SrCu2Te2 (P-3m1)

The starting structure is a calculated one from the Alexandria database (agm002334902).

The geometry is from HSE06 (VASP, 520 eV cutoff) under symmetry constraints. Single-point runs followed with MS2 (GPAW). Values from r2SCAN (VASP) and the machine-learned potential SevenNet-l3i5 follow a separate relaxation.

Computing times, on virtual CPUs of a shared Intel Xeon server
Method | k-points | One run
HSE06 (VASP) | 4×4×2 | not given
r2SCAN (VASP) | 7×7×4 | not given
MS2 (GPAW) | 7×7×4 | 84 s on 2 CPUs
DD-r2SCANH (VASP) | 4×4×2 | not given
SevenNet-l3i5 | n/a | under 1 s on 1 CPU
One run is the wall time to compute the 5-atom cell from scratch, at fixed geometry with those k-points, plus any analysis of its bands, orbitals and charges, which differs between methods. One run of DD-r2SCANH (VASP) leaves out the run for its permittivity. Semilocal runs correct the energies, forces and stresses of HSE06 (VASP) for a coarse k-mesh, and a single run's time leaves them out.

Spin-orbit coupling is left out of the properties listed below, though the crystal holds Te. The HSE06 k-mesh is coarse, which can put its gap about 0.05 eV off.

{"space_group": "P-3m1 (No. 164)", "abc_angstrom": [4.47, 4.47, 7.482], "angles": [90, 90, 120], "sites": [["Cu", "2d", 0.3333, 0.6667, 0.3611], ["Sr", "1a", 0, 0, 0], ["Te", "2d", 0.6667, 0.3333, 0.2734]]}

Sr has 6 Te at 3.29 Å; Cu has 4 Te at 2.66 to 2.73 Å.

Property | HSE06 | r2SCAN | SevenNet-l3i5 | MS2
Band gap (eV) | 1.84 | 1.17 | n/a | 0.88
Formation energy (eV/atom) | −0.865 | −0.775 | −0.671 | n/a
Volume per atom (Å³) | 25.89 | 25.55 | 26.03 | n/a
Harmonic-mean hole mass (m_e) | n/a | 0.25 | n/a | n/a
Highest TO phonon at Γ (cm⁻¹) | 142 | 146 | 147 | n/a

In HSE06 the valence edge is mainly Te p and Cu d. LDA in the program GPAW disagrees on the volume per atom, giving 23.63 Å³.

At 0 K, HSE06 finds no imaginary vibration at the zone centre, though PBEsol in the program VASP finds it unstable against strain.